Relaxed structures: Hf2InN

The crystal structure of Hf2InN was changed from P63/mmc to R-3m or R3m. The composition was held, and the atoms and the lattice relaxed within each structure's symmetry.

Hf2InN (P63/mmc), relaxed in AM05 (VASP):
{"group": "P6_3/mmc", "cell": {"a": 3.203, "c": 14.686}, "sites": [["Hf", "4f", "1/3", "2/3", 0.584], ["In", "2c", "1/3", "2/3", 0.25], ["N", "2a", 0, 0, 0]]}

Hf2InN (P63/mmc), relaxed in revTPSS (VASP):
{"group": "P6_3/mmc", "cell": {"a": 3.212, "c": 14.74}, "sites": [["Hf", "4f", "1/3", "2/3", 0.5846], ["In", "2c", "1/3", "2/3", 0.25], ["N", "2a", 0, 0, 0]]}

Hf2InN (P63/mmc), relaxed in optB88-vdW (CP2K):
{"group": "P6_3/mmc", "cell": {"a": 3.241, "c": 14.836}, "sites": [["Hf", "4f", "1/3", "2/3", 0.5842], ["In", "2c", "1/3", "2/3", 0.25], ["N", "2a", 0, 0, 0]]}

Hf2InN (R-3m), relaxed in AM05 (VASP):
{"group": "R-3m", "cell": {"a": 3.195, "c": 22.164}, "sites": [["Hf", "6c", 0, 0, 0.2226], ["In", "3a", 0, 0, 0], ["N", "3b", 0, 0, 0.5]]}

Hf2InN (R3m), relaxed in AM05 (VASP):
{"group": "R3m", "cell": {"a": 3.198, "c": 22.13}, "sites": [["Hf", "3a", 0, 0, 0.7786], ["Hf", "3a", 0, 0, 0.9999], ["In", "3a", 0, 0, 0.5562], ["N", "3a", 0, 0, 0.3885]]}

Hf2InN (R3m), relaxed in revTPSS (VASP):
{"group": "R3m", "cell": {"a": 3.206, "c": 22.213}, "sites": [["Hf", "3a", 0, 0, 0.7789], ["Hf", "3a", 0, 0, 0.9995], ["In", "3a", 0, 0, 0.5562], ["N", "3a", 0, 0, 0.3885]]}

Hf2InN (R3m), relaxed in optB88-vdW (CP2K):
{"group": "R3m", "cell": {"a": 3.234, "c": 22.398}, "sites": [["Hf", "3a", 0, 0, 0.7789], ["Hf", "3a", 0, 0, 0.9998], ["In", "3a", 0, 0, 0.5564], ["N", "3a", 0, 0, 0.3881]]}
